Relaxed structures: Zr2WMoN4

In Zr2WMoN4, every Mo atom was replaced by Al or V. Each began in the structure of Zr2WMoN4, and the atoms and the lattice relaxed within its symmetry.

Zr2WMoN4 (Cm), relaxed in rev-vdW-DF2 (CP2K):
{"group": "Cm", "cell": {"a": 12.759, "b": 2.986, "c": 5.125, "beta": 113.35}, "sites": [["Mo", "2a", 0.0007, 0.5, 0.5051], ["N", "2a", 0.1269, 0.5, 0.9408], ["N", "2a", 0.1271, 0, 0.4766], ["N", "2a", 0.3686, 0, 0.0226], ["N", "2a", 0.3772, 0.5, 0.5433], ["W", "2a", 0.2484, 0.5, 0.7476], ["Zr", "2a", 0.2524, 0, 0.2582], ["Zr", "2a", 0.4987, 0.5, 0.0058]]}

Zr2WAlN4 (Cm), relaxed in PBEsol (VASP):
{"group": "Cm", "cell": {"a": 11.736, "b": 2.982, "c": 5.264, "beta": 108.74}, "sites": [["Al", "2a", 0.0123, 0.5, 0.5794], ["N", "2a", 0.1169, 0, 0.4683], ["N", "2a", 0.1209, 0.5, 0.9535], ["N", "2a", 0.3547, 0, 0.9441], ["N", "2a", 0.3974, 0.5, 0.5472], ["W", "2a", 0.2476, 0.5, 0.703], ["Zr", "2a", 0.2585, 0, 0.2516], ["Zr", "2a", 0.4918, 0.5, 0.0529]]}

Zr2WAlN4 (Cm), relaxed in rev-vdW-DF2 (CP2K):
{"group": "Cm", "cell": {"a": 11.807, "b": 3.0, "c": 5.322, "beta": 108.74}, "sites": [["Al", "2a", 0.0126, 0.5, 0.5813], ["N", "2a", 0.1176, 0, 0.4702], ["N", "2a", 0.1207, 0.5, 0.9514], ["N", "2a", 0.3525, 0, 0.9412], ["N", "2a", 0.3986, 0.5, 0.55], ["W", "2a", 0.2479, 0.5, 0.6997], ["Zr", "2a", 0.2587, 0, 0.2517], ["Zr", "2a", 0.4914, 0.5, 0.0544]]}

Zr2WVN4 (Cm), relaxed in PBEsol (VASP):
{"group": "Cm", "cell": {"a": 12.432, "b": 2.942, "c": 5.116, "beta": 113.94}, "sites": [["N", "2a", 0.1199, 0, 0.4718], ["N", "2a", 0.1246, 0.5, 0.9355], ["N", "2a", 0.3715, 0, 0.0308], ["N", "2a", 0.3822, 0.5, 0.5442], ["V", "2a", 0.0018, 0.5, 0.5115], ["W", "2a", 0.2467, 0.5, 0.7446], ["Zr", "2a", 0.2543, 0, 0.26], ["Zr", "2a", 0.499, 0.5, 0.0016]]}

Zr2WVN4 (Cm), relaxed in rev-vdW-DF2 (CP2K):
{"group": "Cm", "cell": {"a": 12.516, "b": 2.969, "c": 5.162, "beta": 113.82}, "sites": [["N", "2a", 0.1206, 0, 0.4732], ["N", "2a", 0.1255, 0.5, 0.9363], ["N", "2a", 0.3697, 0, 0.0257], ["N", "2a", 0.3823, 0.5, 0.5453], ["V", "2a", 0.0023, 0.5, 0.5136], ["W", "2a", 0.2462, 0.5, 0.7429], ["Zr", "2a", 0.2548, 0, 0.2611], ["Zr", "2a", 0.4988, 0.5, 0.002]]}
